Tetragonal GdPtSn2 from first principles

GdPtSn2 was derived from LuPtIn2 (P4/mmm; itself made from LuIn3 by substitution) by replacing In by Sn, then replacing Lu by Gd.

Method
PBEsol: plane-wave DFT (VASP), gave the structure
MACE-MPA-0: machine-learned potential, relaxed for itself
rSCAN: meta-GGA DFT (VASP), at the PBEsol geometry

Computing times, on virtual CPUs of a shared server
Method | k-points | One run
PBEsol (VASP) | 9×9×10 | 2.4 min on 8 CPUs
rSCAN (VASP) | 9×9×10 | 4 min on 6 CPUs
MACE-MPA-0 | n/a | under 1 s on 1 CPU
One run is the wall time to compute the 4-atom cell from scratch, at fixed geometry with those k-points, plus any analysis of its bands, orbitals and charges, which differs between methods.

A machine-learned potential finds that this structure, once disturbed, distorts and gains at least 83 meV per atom. The density of states is a broadened average over interpolated bands, and can be 20% or more from the value at the Fermi level itself. PBEsol: The 4f electrons are frozen in the core as in Lu3+, so there are no 4f levels or moments; without U the 4f levels lie too near the Fermi level. rSCAN: The 4f electrons are frozen in the core as in Lu3+, so there are no 4f levels or moments; without U the 4f levels lie too near the Fermi level. Bulk GdPtSn2 was computed with parallel spins. At its relaxed geometry under PBEsol, the lower of two antiparallel starts ends within 15 meV per magnetic atom, so the true order is left open.

Structure
The crystal is tetragonal (P4/mmm). Its primitive cell in extended XYZ format, in Å:
4
Lattice="4.4338 0 0 0 4.4338 0 0 0 4.367" pbc="T T T"
Sn 0 2.217 2.183
Sn 2.217 0 2.183
Gd 0 0 0
Pt 2.217 2.217 0

Properties
Property | PBEsol | MACE-MPA-0 | rSCAN
Formation energy (eV/atom) | −0.672 | −0.621 | n/a
Spin moment per atom (μB) | 1.75 | n/a | 1.79
Volume per atom (Å³) | 21.46 | 22.62 | n/a
Bulk modulus (GPa) | n/a | 82 | n/a
Density of states at E_F (states/eV per atom) | 0.61 | n/a | 0.51

It has no band gap in PBEsol.

Stability
At 0 K, MACE-MPA-0 finds a vibration that is very soft or unstable.